Relaxed structures: Rh2NiIn3

Films of Rh2NiIn3 with (10-10) faces were cut to different thicknesses. Each has the bulk's composition, and bare surfaces. Indices refer to the conventional cell of the ordered crystal (P-3m1). On the cubic axes of the simpler crystal in which Ni and Rh aren't told apart, (10-10) is of the type {211}. The in-plane lattice was held at the bulk's, and all atoms relaxed.

Rh2NiIn3 (P-3m1), relaxed in PBEsol:
{"group": "P-3m1", "cell": {"a": 4.479, "c": 10.964}, "sites": [["In", "2c", 0, 0, 0.2467], ["In", "2d", "1/3", "2/3", 0.4139], ["In", "2d", "1/3", "2/3", 0.9176], ["Ni", "2d", "1/3", "2/3", 0.1677], ["Rh", "1a", 0, 0, 0], ["Rh", "1b", 0, 0, 0.5], ["Rh", "2d", "1/3", "2/3", 0.6669]]}

The (10-10) surface of Rh2NiIn3 (P-3m1), 3.9 Å film, relaxed in r2SCAN:
12
Lattice="4.4999 0 0 0 11.0154 0 0 0 15.5859" pbc="T T F"
In 0 4.987 6.265
In 0 10.108 6.342
Ni 0 1.568 6.817
Rh 0 7.478 7.114
In 2.25 2.694 7.447
Rh 2.25 0 7.793
Rh 2.25 5.508 7.793
In 2.25 8.322 8.139
Rh 0 3.538 8.472
Ni 0 9.447 8.769
In 0 0.907 9.244
In 0 6.029 9.321

The (10-10) surface of Rh2NiIn3 (P-3m1), 3.9 Å film, relaxed in PBEsol:
12
Lattice="4.4788 0 0 0 10.965 0 0 0 15.5859" pbc="T T F"
In 0 4.927 6.277
In 0 10.072 6.342
Ni 0 1.581 6.834
Rh 0 7.428 7.078
In 2.239 2.687 7.482
Rh 2.239 0 7.793
Rh 2.239 5.482 7.793
In 2.239 8.278 8.104
Rh 0 3.537 8.508
Ni 0 9.384 8.752
In 0 0.893 9.244
In 0 6.038 9.309

The (10-10) surface of Rh2NiIn3 (P-3m1), 7.8 Å film, relaxed in r2SCAN:
24
Lattice="4.4999 0 0 0 11.0154 0 0 0 19.4646" pbc="T T F"
In 0 4.712 6.465
In 0 10.177 6.464
Rh 0 7.396 6.741
Ni 0 1.736 6.894
In 2.25 2.781 7.506
In 2.25 8.306 7.64
Rh 2.25 0.09 7.756
Rh 2.25 5.519 7.797
Rh 0 3.599 9.044
Ni 0 9.166 9.056
In 0 0.9 9.233
In 0 6.462 9.182
In 2.25 10.115 10.231
In 2.25 4.553 10.283
Ni 2.25 1.85 10.409
Rh 2.25 7.416 10.421
Rh 0 5.496 11.667
Rh 0 10.925 11.709
In 0 2.71 11.825
In 0 8.234 11.958
Ni 2.25 9.279 12.571
Rh 2.25 3.62 12.723
In 2.25 0.838 13.001
In 2.25 6.303 12.999

The (10-10) surface of Rh2NiIn3 (P-3m1), 7.8 Å film, relaxed in PBEsol:
24
Lattice="4.4788 0 0 0 10.965 0 0 0 19.4646" pbc="T T F"
In 0 4.688 6.471
In 0 10.126 6.484
Rh 0 7.357 6.764
Ni 0 1.73 6.909
In 2.239 2.781 7.522
In 2.239 8.281 7.658
Rh 2.239 0.106 7.758
Rh 2.239 5.512 7.797
Rh 0 3.587 9.044
Ni 0 9.114 9.074
In 0 0.892 9.239
In 0 6.426 9.191
In 2.239 10.073 10.225
In 2.239 4.539 10.273
Ni 2.239 1.851 10.391
Rh 2.239 7.378 10.421
Rh 0 5.453 11.667
Rh 0 10.859 11.706
In 0 2.684 11.807
In 0 8.184 11.943
Ni 2.239 9.235 12.556
Rh 2.239 3.608 12.7
In 2.239 0.839 12.981
In 2.239 6.277 12.994

The (10-10) surface of Rh2NiIn3 (P-3m1), 11.6 Å film, relaxed in r2SCAN:
36
Lattice="4.4999 0 0 0 11.0154 0 0 0 23.3434" pbc="T T F"
In 0 4.847 6.434
In 0 10.293 6.498
Rh 0 7.546 6.754
Ni 0 1.873 6.87
In 2.25 2.879 7.517
In 2.25 8.417 7.689
Rh 2.25 0.195 7.829
Rh 2.25 5.615 7.79
Rh 0 3.703 9.024
In 0 6.506 9.136
Ni 0 9.243 9.128
In 0 0.964 9.18
In 2.25 4.589 10.309
Ni 2.25 1.909 10.384
Rh 2.25 7.392 10.448
In 2.25 10.129 10.357
In 0 2.735 11.637
Rh 0 0 11.672
Rh 0 5.508 11.672
In 0 8.28 11.707
Rh 2.25 3.623 12.895
In 2.25 0.887 12.986
In 2.25 6.426 13.035
Ni 2.25 9.107 12.959
Ni 0 1.772 14.216
In 0 4.509 14.207
In 0 10.051 14.163
Rh 0 7.313 14.32
Rh 2.25 10.82 15.515
Rh 2.25 5.4 15.553
In 2.25 2.598 15.654
In 2.25 8.136 15.827
Ni 0 9.142 16.473
Rh 0 3.469 16.589
In 0 0.722 16.845
In 0 6.168 16.91

The (10-10) surface of Rh2NiIn3 (P-3m1), 11.6 Å film, relaxed in PBEsol:
36
Lattice="4.4788 0 0 0 10.965 0 0 0 23.3434" pbc="T T F"
In 0 4.824 6.453
In 0 10.243 6.525
Rh 0 7.505 6.781
Ni 0 1.868 6.89
In 2.239 2.877 7.537
In 2.239 8.389 7.713
Rh 2.239 0.207 7.842
Rh 2.239 5.604 7.806
Rh 0 3.694 9.032
Ni 0 9.201 9.146
In 0 0.961 9.193
In 0 6.479 9.154
In 2.239 4.57 10.314
Ni 2.239 1.901 10.384
In 2.239 10.084 10.364
Rh 2.239 7.356 10.457
In 0 2.722 11.633
Rh 0 0 11.672
Rh 0 5.482 11.672
In 0 8.243 11.711
Rh 2.239 3.609 12.886
In 2.239 0.881 12.98
In 2.239 6.395 13.029
Ni 2.239 9.064 12.96
Ni 0 1.764 14.197
In 0 4.486 14.19
In 0 10.004 14.151
Rh 0 7.271 14.311
Rh 2.239 5.361 15.537
Rh 2.239 10.758 15.502
In 2.239 2.576 15.63
In 2.239 8.088 15.806
Ni 0 9.097 16.453
Rh 0 3.46 16.563
In 0 0.721 16.819
In 0 6.141 16.891
